Relaxed structures: CdSnO3

Films of CdSnO3 with (11-20) faces were cut to different thicknesses. Each has the bulk's composition, and bare surfaces. Indices refer to the conventional cell of the ordered crystal (R-3). The in-plane lattice was held at the bulk's, and all atoms relaxed.

The (11-20) surface of CdSnO3 (R-3), 5.5 Å film, relaxed in r2SCAN:
20
Lattice="8.0658 -0.0224 0 -0.6144 5.8903 0 0 0 17.9653" pbc="T T F"
O 1.063 3.352 6.693
O 7.16 0.345 6.825
O 4.215 4.671 7.035
Cd 7.045 4.173 7.16
Sn 2.322 4.58 7.63
Sn 5.411 0.612 7.73
Cd 0.752 1.474 7.816
O 3.357 0.77 7.942
O 6.047 2.541 8.224
O 0.546 5.251 8.588
O 2.565 3.573 9.378
O 5.745 0.371 9.741
O 0.369 2.164 10.023
Cd 2.974 1.459 10.15
Sn 6.38 2.3 10.235
Sn 0.79 4.245 10.336
Cd 4.132 4.629 10.805
O 6.962 4.131 10.93
O 4.632 2.566 11.14
O 2.048 5.472 11.272

The (11-20) surface of CdSnO3 (R-3), 8.2 Å film, relaxed in r2SCAN:
30
Lattice="8.0658 -0.0224 0 -0.6144 5.8903 0 0 0 20.7066" pbc="T T F"
O 7.177 0.161 6.683
O 1.107 3.267 6.738
O 4.149 4.553 6.963
Cd 7.041 4.024 7.327
Sn 5.423 0.479 7.59
Cd 0.761 1.298 7.589
Sn 2.315 4.501 7.717
O 3.358 0.704 7.891
O 6.044 2.338 8.291
O 0.536 5.113 8.667
O 5.977 -0.009 9.462
O 2.723 3.762 9.595
O 0.534 2.133 9.739
Cd 2.865 1.513 9.943
Sn 6.64 1.765 10.242
Sn 0.812 4.103 10.465
Cd 4.586 4.355 10.764
O 6.918 3.735 10.967
O 4.729 2.106 11.112
O 1.474 5.876 11.245
O 6.916 0.755 12.039
O 1.408 3.53 12.416
O 4.093 5.164 12.816
Sn 5.136 1.367 12.99
Cd 6.69 4.57 13.118
Sn 2.028 5.389 13.117
Cd 0.411 1.844 13.379
O 3.302 1.315 13.743
O 6.344 2.601 13.969
O 0.275 5.707 14.024

The (11-20) surface of CdSnO3 (R-3), 11.0 Å film, relaxed in r2SCAN:
40
Lattice="8.0658 -0.0224 0 -0.6144 5.8903 0 0 0 23.4478" pbc="T T F"
O 7.174 0.207 6.724
O 1.089 3.28 6.685
O 4.181 4.607 6.951
Cd 7.008 4.035 7.36
Cd 0.811 1.302 7.573
Sn 5.428 0.524 7.651
Sn 2.327 4.494 7.655
O 3.36 0.683 7.989
O 5.978 2.38 8.408
O 0.554 5.075 8.653
O 2.73 3.648 9.465
O 5.467 5.846 9.482
O 0.52 2.024 9.699
Cd 2.806 1.396 10.126
Sn 6.664 1.704 10.338
Sn 0.841 3.995 10.381
Cd 4.625 4.151 10.496
O 6.959 3.692 10.956
O 4.747 1.972 11.198
O 1.405 5.685 11.388
O 1.707 3.139 12.06
O 7.044 0.94 12.25
O 4.218 5.11 12.492
Cd 6.552 4.651 12.952
Sn 5.128 1.208 13.11
Sn 2.271 4.829 13.067
Cd 0.919 1.538 13.322
O 3.206 0.91 13.748
O 5.71 2.956 13.966
O 0.381 5.176 13.983
O 2.557 3.749 14.794
O 5.813 0.531 15.04
O 0.366 2.251 15.459
Sn 6.364 2.387 15.796
Sn 0.785 4.331 15.793
Cd 2.915 1.632 15.875
Cd 4.169 4.767 16.088
O 6.996 4.195 16.497
O 4.617 2.705 16.724
O 2.022 5.544 16.762
